Relaxed structures: HfZrTiSe6

In HfZrTiSe6, every Se atom was replaced by S or Te. Each began in the structure of HfZrTiSe6, and the atoms and the lattice relaxed within its symmetry.

HfZrTiSe6 (R3), relaxed in LDA (SIESTA):
{"group": "R3", "cell": {"a": 6.288, "c": 17.699}, "sites": [["Hf", "3a", 0, 0, 0.3333], ["Se", "9b", 0.0031, 0.3247, 0.9116], ["Se", "9b", 0.0031, 0.6784, 0.0884], ["Ti", "3a", 0, 0, 0], ["Zr", "3a", 0, 0, 0.6666]]}

HfZrTiS6 (R3), relaxed in LDA (SIESTA):
{"group": "R3", "cell": {"a": 6.062, "c": 16.704}, "sites": [["Hf", "3a", 0, 0, 0.3335], ["S", "9b", 0.003, 0.6801, 0.0863], ["S", "9b", 0.0034, 0.3232, 0.9137], ["Ti", "3a", 0, 0, 0.9999], ["Zr", "3a", 0, 0, 0.6666]]}

HfZrTiTe6 (R3), relaxed in LDA (SIESTA):
{"group": "R3", "cell": {"a": 6.605, "c": 19.381}, "sites": [["Hf", "3a", 0, 0, 0.3332], ["Te", "9b", 0.0023, 0.3256, 0.9092], ["Te", "9b", 0.0033, 0.677, 0.0908], ["Ti", "3a", 0, 0, 0.0001], ["Zr", "3a", 0, 0, 0.6668]]}

HfZrTiS6 (R3), held on the lattice of HfZrTiSe6, relaxed in PBE+D3(BJ) (VASP):
{"group": "R3", "cell": {"a": 6.324, "c": 17.954}, "sites": [["Hf", "3a", 0, 0, 0.6667], ["S", "9b", 0.0131, 0.3436, 0.7449], ["S", "9b", 0.0133, 0.6698, 0.5884], ["Ti", "3a", 0, 0, 0.0001], ["Zr", "3a", 0, 0, 0.3332]]}

HfZrTiS6 (R3), held on the lattice of HfZrTiSe6, relaxed in LDA (SIESTA):
{"group": "R3", "cell": {"a": 6.288, "c": 17.701}, "sites": [["Hf", "3a", 0, 0, 0.6666], ["S", "9b", 0.0129, 0.6697, 0.5882], ["S", "9b", 0.0132, 0.3429, 0.7451], ["Ti", "3a", 0, 0, 0.9999], ["Zr", "3a", 0, 0, 0.3336]]}
